Orthorhombic Rb2CaI3Cl from first principles

Rb2CaI3Cl was built from Cs2MgI4 (I4/mmm) by replacing Cs by Rb, then replacing 25% of the I by Cl in an ordered pattern, then replacing Mg by Ca.

How was it computed?
Structure relaxed by r2SCAN in a DFT program. Also run on that structure: the hybrid DD-r2SCANH. Relaxed separately: PBEsol and the machine-learned potential SevenNet-l3i5.

Computing times, on virtual CPUs of a shared AMD EPYC server
Method | k-points | One run
r2SCAN | 5×5×5 | 53 s on 1 CPU
PBEsol | 5×5×5 | 39 s on 1 CPU
HSE06 | 3×3×3 | 48 s on 1 CPU
DD-r2SCANH | 3×3×3 | 80 s on 2 CPUs
SevenNet-l3i5 | n/a | under 1 s on 1 CPU
One run is the wall time to compute the 7-atom cell from scratch, at fixed geometry with those k-points, plus any analysis of its bands, orbitals and charges, which differs between methods. One run of DD-r2SCANH leaves out the run for its permittivity.

A machine-learned potential finds that this structure, once disturbed, distorts and gains at least 8 meV per atom. Spin-orbit coupling is left out of the properties listed below, though the crystal holds I. The formation energy's elemental references include the I2 molecule. DD-r2SCANH is a dielectric-dependent global hybrid on r2SCAN, whose share of exact exchange is 1/ε∞. By the cell's electronic permittivity in r2SCAN, 1/ε∞ is 35.3%.

What does the calculation predict?
Property | r2SCAN | PBEsol | SevenNet-l3i5 | DD-r2SCANH
Band gap (eV) | 4.53 | 3.85 | n/a | 6.50
Formation energy (eV/atom) | −2.063 | −1.849 | −1.803 | n/a
Volume per atom (Å³) | 43.91 | 42.23 | 44.94 | n/a
Bulk modulus (GPa) | n/a | 15 | 13 | n/a
Harmonic-mean electron mass (m_e) | 0.360 | 0.336 | n/a | n/a
Long-wavelength refractive index | 1.68 | 1.76 | n/a | n/a

In r2SCAN the gap is direct; the valence edge is mainly I p; the conduction edge is mainly Rb s.

What is known of its stability?
At 0 K, r2SCAN finds a vibration that is very soft or unstable.

Where are the atoms?
The crystal is orthorhombic (Immm). Its primitive cell in POSCAR format:
Rb2CaI3Cl
1.0
0 -5.3232 0
-6.0876 0 0
3.0438 -2.6616 -9.4862
Ca Cl I Rb
1 1 3 2
Direct
0 0 0
0.5 0 0
0 0.5 0
0.1658 0.8342 0.6684
0.8342 0.1658 0.3316
0.3581 0.6419 0.2838
0.6419 0.3581 0.7162

Rb has 7 I at 3.65 to 4.07 Å; Ca has 2 Cl at 2.66 and 4 I at 3.04 to 3.15 Å.